Relaxed structures: Pt2B

Superlattices of Pt2B and Ag2B were built with (0001) interfaces. Each has n planes of Pt and then n of Ag, and n was varied. Each stands free: its atoms and lattice relaxed, so the two kinds of layer share one in-plane lattice. The two pure crystals are given unstrained, in the same structure.

Pt2B (P63/mmc), relaxed in vdW-DF3-opt1 (Quantum ESPRESSO):
{"group": "P6_3/mmc", "cell": {"a": 2.922, "c": 10.337}, "sites": [["B", "2c", "1/3", "2/3", 0.25], ["Pt", "4f", "1/3", "2/3", 0.6153]]}

AgPtB (P-6m2), 2 + 2 superlattice, relaxed in PBEsol (our DFT code):
{"group": "P-6m2", "cell": {"a": 2.948, "c": 10.375}, "sites": [["Ag", "2i", "2/3", "1/3", 0.3559], ["B", "1d", "1/3", "2/3", 0.5], ["B", "1e", "2/3", "1/3", 0], ["Pt", "2h", "1/3", "2/3", 0.1315]]}

AgPtB (P-6m2), 2 + 2 superlattice, relaxed in vdW-DF3-opt1 (Quantum ESPRESSO):
{"group": "P-6m2", "cell": {"a": 2.967, "c": 10.402}, "sites": [["Ag", "2i", "2/3", "1/3", 0.3554], ["B", "1d", "1/3", "2/3", 0.5], ["B", "1e", "2/3", "1/3", 0], ["Pt", "2h", "1/3", "2/3", 0.1314]]}

AgPtB (P-6m2), 2 + 2 superlattice, relaxed in LDA (SIESTA):
{"group": "P-6m2", "cell": {"a": 2.917, "c": 10.373}, "sites": [["Ag", "2i", "2/3", "1/3", 0.3549], ["B", "1d", "1/3", "2/3", 0.5], ["B", "1e", "2/3", "1/3", 0], ["Pt", "2h", "1/3", "2/3", 0.1323]]}

AgPtB (P-3m1), 4 + 4 superlattice, relaxed in PBEsol (our DFT code):
{"group": "P-3m1", "cell": {"a": 2.933, "c": 20.999}, "sites": [["Ag", "2d", "1/3", "2/3", 0.5575], ["Ag", "2d", "1/3", "2/3", 0.7013], ["B", "2d", "1/3", "2/3", 0.3706], ["B", "2d", "1/3", "2/3", 0.8787], ["Pt", "2d", "1/3", "2/3", 0.0563], ["Pt", "2d", "1/3", "2/3", 0.1872]]}

AgPtB (P-3m1), 4 + 4 superlattice, relaxed in vdW-DF3-opt1 (Quantum ESPRESSO):
{"group": "P-3m1", "cell": {"a": 2.954, "c": 21.038}, "sites": [["Ag", "2d", "1/3", "2/3", 0.5572], ["Ag", "2d", "1/3", "2/3", 0.7017], ["B", "2d", "1/3", "2/3", 0.3705], ["B", "2d", "1/3", "2/3", 0.8789], ["Pt", "2d", "1/3", "2/3", 0.0562], ["Pt", "2d", "1/3", "2/3", 0.1871]]}

AgPtB (P-3m1), 4 + 4 superlattice, relaxed in LDA (SIESTA):
{"group": "P-3m1", "cell": {"a": 2.906, "c": 20.944}, "sites": [["Ag", "2d", "1/3", "2/3", 0.5563], ["Ag", "2d", "1/3", "2/3", 0.7012], ["B", "2d", "1/3", "2/3", 0.3712], ["B", "2d", "1/3", "2/3", 0.8783], ["Pt", "2d", "1/3", "2/3", 0.0561], ["Pt", "2d", "1/3", "2/3", 0.188]]}

Ag2B (P63/mmc), relaxed in vdW-DF3-opt1 (Quantum ESPRESSO):
{"group": "P6_3/mmc", "cell": {"a": 3.021, "c": 10.56}, "sites": [["Ag", "4f", "1/3", "2/3", 0.6106], ["B", "2c", "1/3", "2/3", 0.25]]}
